CoNi7 (I4/mmm)

This crystal was built from CoPd7 (I4/mmm) by replacing Pd by Ni.

Structure relaxed by PBEsol in the program VASP. Also run on that structure: r2SCAN (VASP). Relaxed separately: the machine-learned potential PET-OMat-S.

Computing times, on virtual CPUs of a shared Intel Xeon server
Method | k-points | One run
PBEsol (VASP) | 10×10×10 | not given
r2SCAN (VASP) | 10×10×10 | not given
PET-OMat-S | n/a | under 1 s on 1 CPU
PBEsol+DMFT (w2dynamics) | 10×10×10 | 12 min on 16 CPUs
One run is the wall time to compute the 8-atom cell from scratch, at fixed geometry with those k-points, plus any analysis of its bands, orbitals and charges, which differs between methods. DMFT's k-points and times are for primitive cells, which can have fewer atoms, and one run covers its bands and all the iterations of its loop.

In a related crystal, the magnetocrystalline anisotropy (positive for an easy axis) still moved with levels on about a quarter more k-points along each axis than its usual fine mesh. The anisotropy is the energy with the spins across an axis, as a mean over such directions, less that with them along it. Here that axis is the crystal's main axis of symmetry. It is the spin-orbit part alone, with no dipolar or shape energy, for a perfectly ordered crystal at 0 K, from the magnetic force theorem on a finer k-mesh than the one listed (in the first method, 18×18×18). In tests on 17 metals, PBEsol gave the measured sign for 16, but came within a factor of two for only 10. Bulk CoNi7 was computed with parallel spins. At its relaxed geometry under PBEsol, the lower of two antiparallel starts ends about 20 meV per magnetic atom higher, and no other order was tried.

Tetragonal, I4/mmm (No. 139), with a = 3.462 Å, c = 13.844 Å
Co 2a (0, 0, 0)
Ni 2b (0, 0, 1/2), 4e (0, 0, 0.2510), 8g (0, 1/2, 0.1242)

Property | Method and value
Formation energy (eV/atom) | PBEsol gives 0.000, PET-OMat-S gives −0.001
Spin moment per atom (μB) | PBEsol gives 0.76, r2SCAN gives 0.85
Volume per atom (Å³) | PBEsol gives 10.37, PET-OMat-S gives 10.77
Magnetocrystalline anisotropy (positive for an easy axis), in meV/atom | PBEsol gives −0.007

It has no band gap in PBEsol, and the states at the Fermi level are mainly Ni d. Dynamical mean-field theory (PBEsol+DMFT in w2dynamics; U = 7.3 eV and J = 0.88 eV on Co d; U = 8.5 eV and J = 0.93 eV on Ni d) describes the paramagnet at 600 K. Such results depend on U and J. The paramagnet is a metal whose quasiparticles are damped, so its mass enhancement is rough. It has a mass enhancement of 2.5 and unscreened d moments of up to 1.3 μB.

At 0 K, PET-OMat-S finds no imaginary vibration in a supercell of 32 atoms.